Relaxed structures: TiSn3S2Se6

The amount of Te in a sheet of TiSn3S2Se6 was varied, by putting it in place of one S atom (next to 2 Sn and 1 Ti) in cells of 48 and 24 atoms. In each cell the atoms and the in-plane lattice relaxed.

A sheet of TiSn3S2Se6, relaxed in HSE06 (our DFT code):
12
Lattice="12.9677 0 0 0 3.723 0 0 0 16.2734" pbc="T T F"
Se 4.224 0 6.519
Se 7.574 1.861 6.51
Se 10.966 0 6.593
S 0.93 1.861 6.831
Sn 6.467 0 8.079
Sn 3.156 1.861 8.114
Sn 9.8 1.861 8.104
Ti 0.071 0 8.193
S 2.097 0 9.534
Se 8.669 0 9.667
Se 5.359 1.861 9.671
Se 12.008 1.861 9.688

A sheet of TiSn3S2Se6, relaxed in PBEsol (our DFT code):
12
Lattice="12.9232 0 0 0 3.6868 0 0 0 16.2734" pbc="T T F"
Se 7.559 1.843 6.444
Se 4.208 0 6.471
Se 10.993 0 6.591
S 0.896 1.843 6.866
Sn 6.443 0 8.037
Sn 3.142 1.843 8.098
Sn 9.757 1.843 8.079
Ti 0.082 0 8.276
S 2.098 0 9.574
Se 8.615 0 9.665
Se 5.352 1.843 9.664
Se 11.934 1.843 9.739

A sheet of TiSn3S2Se6, relaxed in r2SCAN (our DFT code):
12
Lattice="13.02 0 0 0 3.7368 0 0 0 16.2734" pbc="T T F"
Se 4.241 0 6.508
Se 7.603 1.868 6.496
Se 11.01 0 6.586
S 0.938 1.868 6.834
Sn 6.494 0 8.076
Sn 3.171 1.868 8.114
Sn 9.837 1.868 8.099
Ti 0.073 0 8.202
S 2.111 0 9.544
Se 8.702 0 9.673
Se 5.384 1.868 9.678
Se 12.047 1.868 9.693

A sheet of TiSn3S2Se6, relaxed in HSEsol (VASP):
12
Lattice="12.8272 0 0 0 3.688 0 0 0 16.2734" pbc="T T F"
Se 4.176 0 6.535
Se 7.49 1.844 6.512
Se 10.851 0 6.591
S 0.919 1.844 6.835
Sn 6.397 0 8.08
Sn 3.122 1.844 8.127
Sn 9.693 1.844 8.095
Ti 0.067 0 8.188
S 2.07 0 9.54
Se 8.579 0 9.654
Se 5.307 1.844 9.67
Se 11.878 1.844 9.678

Te substituting for S (next to 2 Sn and 1 Ti) in a sheet of TiSn3S2Se6, 12.5% Te, relaxed in HSE06 (our DFT code):
48
Lattice="0 -14.9293 0 13.0372 7.4647 0 0 0 16.2734" pbc="T T F"
Se 7.597 -9.342 6.497
Se 4.255 -7.465 6.489
Se 10.943 -7.465 6.523
Se 7.597 -5.587 6.497
Se 7.612 -1.856 6.534
Se 10.999 0 6.548
Se 7.612 1.856 6.534
Se 4.239 -11.238 6.569
Se 4.239 -3.692 6.569
Se 11.013 -3.728 6.563
Se 4.256 0 6.637
Se 11.013 3.728 6.563
S 0.942 -9.347 6.77
S 0.942 -5.582 6.77
S 0.985 -13.076 6.853
S 0.985 -1.853 6.853
Ti 0.093 -7.465 8.034
Ti 13.018 -7.465 7.974
Sn 3.17 -9.314 8.089
Sn 6.499 -7.465 8.064
Sn 3.17 -5.615 8.089
Sn 9.832 -5.572 8.081
Sn 6.521 -3.734 8.098
Sn 9.867 -1.867 8.096
Sn 6.523 0 8.135
Sn 9.867 1.867 8.096
Sn 6.521 3.734 8.098
Sn 9.832 5.572 8.081
Sn 3.226 -13.042 8.249
Ti 0.054 -11.204 8.19
Ti 0.054 -3.725 8.19
Sn 3.226 -1.888 8.249
S 2.071 -11.123 9.534
S 2.086 -7.465 9.477
S 2.071 -3.806 9.534
Se 8.716 -7.465 9.626
Se 12.045 -5.604 9.614
Se 12.086 -1.845 9.626
Se 12.086 1.845 9.626
Se 12.045 5.604 9.614
Se 5.381 -9.319 9.654
Se 5.381 -5.61 9.654
Se 8.732 -3.736 9.666
Se 5.474 -1.904 9.741
Se 8.752 0 9.671
Se 5.474 1.904 9.741
Se 8.732 3.736 9.666
Te 2.02 0 9.99

Te substituting for S (next to 2 Sn and 1 Ti) in a sheet of TiSn3S2Se6, 12.5% Te, relaxed in PBEsol (our DFT code):
48
Lattice="0 -14.833 0 12.9589 7.4165 0 0 0 16.2734" pbc="T T F"
Se 7.55 -9.285 6.471
Se 4.246 -7.416 6.474
Se 10.893 -7.416 6.497
Se 7.55 -5.548 6.471
Se 7.563 -1.842 6.515
Se 10.946 0 6.529
Se 7.563 1.842 6.515
Se 4.218 -11.162 6.551
Se 4.218 -3.671 6.551
Se 10.988 -3.696 6.555
Se 4.237 0 6.609
Se 10.988 3.696 6.555
S 0.97 -12.958 6.824
S 0.93 -9.313 6.756
S 0.93 -5.52 6.756
S 0.97 -1.875 6.824
Ti 0.142 -7.416 7.909
Ti 0.04 0 7.854
Sn 6.476 -11.124 8.103
Sn 3.153 -9.244 8.104
Sn 6.467 -7.416 8.068
Sn 3.153 -5.589 8.104
Sn 9.772 -5.53 8.061
Sn 6.476 -3.709 8.103
Sn 9.801 -1.861 8.094
Sn 6.476 0 8.146
Sn 9.801 1.861 8.094
Sn 9.772 5.53 8.061
Sn 3.192 -12.962 8.237
Sn 3.192 -1.871 8.237
Ti 0.006 -11.117 8.312
Ti 0.006 -3.716 8.312
S 2.038 -7.416 9.498
S 2.042 -11.05 9.561
Se 8.677 -7.416 9.642
Se 12 -5.597 9.622
S 2.042 -3.783 9.561
Se 12.021 -1.795 9.637
Se 12.021 1.795 9.637
Se 12 5.597 9.622
Se 5.359 -9.258 9.689
Se 5.359 -5.575 9.689
Se 8.68 -3.718 9.692
Se 8.691 0 9.699
Se 8.68 3.718 9.692
Se 5.429 -1.891 9.769
Se 5.429 1.891 9.769
Te 1.938 0 9.986

Te substituting for S (next to 2 Sn and 1 Ti) in a sheet of TiSn3S2Se6, 12.5% Te, relaxed in r2SCAN (our DFT code):
48
Lattice="0 -15.0025 0 13.0823 7.5013 0 0 0 16.2734" pbc="T T F"
Se 7.624 -9.386 6.486
Se 4.278 -7.501 6.479
Se 10.99 -7.501 6.532
Se 7.624 -5.616 6.486
Se 7.636 -1.867 6.518
Se 11.035 0 6.545
Se 7.636 1.867 6.518
Se 4.254 -11.286 6.554
Se 4.254 -3.717 6.554
Se 11.062 -3.747 6.568
Se 4.273 0 6.614
Se 11.062 3.747 6.568
S 0.993 -13.129 6.849
S 0.953 -9.402 6.766
S 0.953 -5.601 6.766
S 0.993 -1.874 6.849
Ti 0.136 -7.501 7.947
Ti 0.032 0 7.917
Sn 6.539 -11.251 8.092
Sn 3.183 -9.353 8.091
Sn 6.523 -7.501 8.064
Sn 3.183 -5.649 8.091
Sn 9.861 -5.597 8.077
Sn 6.539 -3.752 8.092
Sn 9.892 -1.882 8.089
Sn 6.541 0 8.127
Sn 9.892 1.882 8.089
Sn 9.861 5.597 8.077
Sn 3.227 -13.109 8.228
Sn 3.227 -1.894 8.228
Ti 0.012 -11.25 8.301
Ti 0.012 -3.752 8.301
S 2.086 -11.178 9.543
S 2.095 -7.501 9.485
S 2.086 -3.825 9.543
Se 8.746 -7.501 9.635
Se 12.083 -5.64 9.629
Se 12.122 -1.835 9.633
Se 12.122 1.835 9.633
Se 12.083 5.64 9.629
Se 5.403 -9.366 9.663
Se 5.403 -5.637 9.663
Se 8.758 -3.755 9.673
Se 5.486 -1.914 9.737
Se 8.777 0 9.673
Se 5.486 1.914 9.737
Se 8.758 3.755 9.673
Te 2.034 0 10.001

Te substituting for S (next to 2 Sn and 1 Ti) in a sheet of TiSn3S2Se6, 25% Te, relaxed in HSE06 (our DFT code):
24
Lattice="13.1109 0 0 0 7.4867 0 0 0 16.2734" pbc="T T F"
Se 10.986 0 6.486
Se 7.64 1.876 6.527
Se 11.055 3.743 6.545
Se 7.64 5.61 6.527
Se 4.301 0 6.589
Se 4.259 3.743 6.608
S 0.992 1.856 6.796
S 0.992 5.631 6.796
Ti 13.055 0 7.914
Sn 6.557 0 8.114
Sn 9.901 1.898 8.082
Ti 0.109 3.743 8.11
Sn 6.584 3.743 8.125
Sn 9.901 5.589 8.082
Sn 3.243 1.877 8.2
Sn 3.243 5.61 8.2
S 2.041 3.743 9.535
Se 8.799 0 9.631
Se 12.126 1.865 9.559
Se 12.126 5.622 9.559
Se 5.491 1.893 9.716
Se 8.789 3.743 9.674
Se 5.491 5.593 9.716
Te 2.011 0 9.917

Te substituting for S (next to 2 Sn and 1 Ti) in a sheet of TiSn3S2Se6, 25% Te, relaxed in PBEsol (our DFT code):
24
Lattice="13.0649 0 0 0 7.4156 0 0 0 16.2734" pbc="T T F"
Se 10.958 0 6.479
Se 7.618 1.856 6.521
Se 11.042 3.708 6.547
Se 7.618 5.559 6.521
Se 4.314 0 6.556
Se 4.27 3.708 6.578
S 0.997 1.867 6.756
S 0.997 5.548 6.756
Ti 0.01 0 7.781
Sn 6.534 0 8.134
Sn 9.859 1.881 8.102
Sn 6.558 3.708 8.14
Sn 9.859 5.535 8.102
Sn 3.234 1.855 8.182
Ti 0.064 3.708 8.187
Sn 3.234 5.561 8.182
Se 12.108 1.819 9.563
S 2 3.708 9.552
Se 12.108 5.597 9.563
Se 8.753 0 9.683
Se 8.747 3.708 9.724
Se 5.455 1.874 9.752
Se 5.455 5.541 9.752
Te 1.919 0 9.895

Te substituting for S (next to 2 Sn and 1 Ti) in a sheet of TiSn3S2Se6, 25% Te, relaxed in r2SCAN (our DFT code):
24
Lattice="13.155 0 0 0 7.5203 0 0 0 16.2734" pbc="T T F"
Se 11.044 0 6.499
Se 7.667 1.882 6.499
Se 11.112 3.76 6.549
Se 7.667 5.638 6.499
Se 4.312 0 6.565
Se 4.273 3.76 6.581
S 1 1.877 6.807
S 1 5.643 6.807
Ti 0.01 0 7.866
Sn 6.575 0 8.098
Sn 9.926 1.908 8.069
Sn 6.598 3.76 8.102
Sn 9.926 5.612 8.069
Sn 3.247 1.882 8.183
Sn 3.247 5.638 8.183
Ti 0.048 3.76 8.255
S 2.065 3.76 9.549
Se 8.82 0 9.632
Se 12.152 1.86 9.585
Se 12.152 5.66 9.585
Se 5.508 1.904 9.707
Se 8.812 3.76 9.67
Se 5.508 5.616 9.707
Te 2.038 0 9.941

Te substituting for S (next to 2 Sn and 1 Ti) in a sheet of TiSn3S2Se6, 25% Te, relaxed in HSEsol (VASP):
24
Lattice="12.9692 0 0 0 7.4132 0 0 0 16.2734" pbc="T T F"
Se 10.867 0 6.481
Se 7.557 1.856 6.532
Se 10.937 3.707 6.542
Se 7.557 5.558 6.532
Se 4.253 0 6.605
Se 4.217 3.707 6.622
S 0.987 1.833 6.798
S 0.987 5.58 6.798
Ti 12.889 0 7.939
Sn 6.484 0 8.119
Sn 9.793 1.878 8.077
Ti 0.117 3.707 8.061
Sn 6.511 3.707 8.123
Sn 9.793 5.535 8.077
Sn 3.208 1.862 8.215
Sn 3.208 5.551 8.215
Se 11.997 1.853 9.548
S 2.009 3.707 9.535
Se 11.997 5.56 9.548
Se 8.709 0 9.624
Se 5.436 1.876 9.719
Se 8.697 3.707 9.665
Se 5.436 5.537 9.719
Te 1.984 0 9.914
